Computed properties of Tl4ICl3 (Cm)

Tl4ICl3 was modelled from TlI (Cmcm) by replacing 75% of the I by Cl in an ordered pattern.

Structure relaxed by r2SCAN+rVV10 in our DFT code. Also run on that structure: the hybrid HSE06 (VASP). Relaxed separately: rVV10 (our DFT code).

Computing times, on virtual CPUs of a shared AMD EPYC server
Method | k-points | One run
r2SCAN+rVV10 (our DFT code) | 4×4×4 | 57 s on 1 CPU
rVV10 (our DFT code) | 4×4×4 | 36 s on 1 CPU
HSE06 (VASP) | 2×2×2 | not given
DD-RSH-CAM (our DFT code) | 2×2×2 | 47 s on 1 CPU
One run is the wall time to compute the 8-atom cell from scratch, at fixed geometry with those k-points, plus any analysis of its bands, orbitals and charges, which differs between methods. One run of DD-RSH-CAM (our DFT code) leaves out the run for its permittivity.

Spin-orbit coupling is left out of the properties listed below, though the crystal holds I and Tl. The formation energy's elemental references include the I2 molecule.

The crystal is monoclinic (Cm). Its primitive cell in JSON:
{"lattice_angstrom": [[2.2699, -6.0904, 0.0], [4.2721, -0.0981, 4.9491], [-4.2721, 0.0981, 4.9491]], "species": ["Cl", "Cl", "Cl", "I", "Tl", "Tl", "Tl", "Tl"], "fractional": [[0.2802, 0.5645, 0.2067], [0.2802, 0.0433, 0.6855], [0.7335, 0.445, 0.805], [0.7137, 0.954, 0.296], [0.7817, 0.4311, 0.3445], [0.7817, 0.9055, 0.8189], [0.2487, 0.5613, 0.6887], [0.1804, 0.0953, 0.1547]]}

Property | Method and value
Band gap (eV) | r2SCAN+rVV10 gives 2.37, HSE06 gives 2.77, rVV10 gives 1.86
Formation energy (eV/atom) | r2SCAN+rVV10 gives −1.100, rVV10 gives −1.062
Volume per atom (Å³) | r2SCAN+rVV10 gives 31.92, rVV10 gives 33.12
Bulk modulus (GPa) | rVV10 gives 20

In r2SCAN+rVV10 the gap is indirect; the valence edge is mainly I p and Tl s; the conduction edge is mainly Tl p.

At 0 K, r2SCAN+rVV10 finds no imaginary vibration at the zone centre. Its r2SCAN+rVV10 energy of mixing from TlI and TlCl in the Cmcm structure is +32 meV/atom.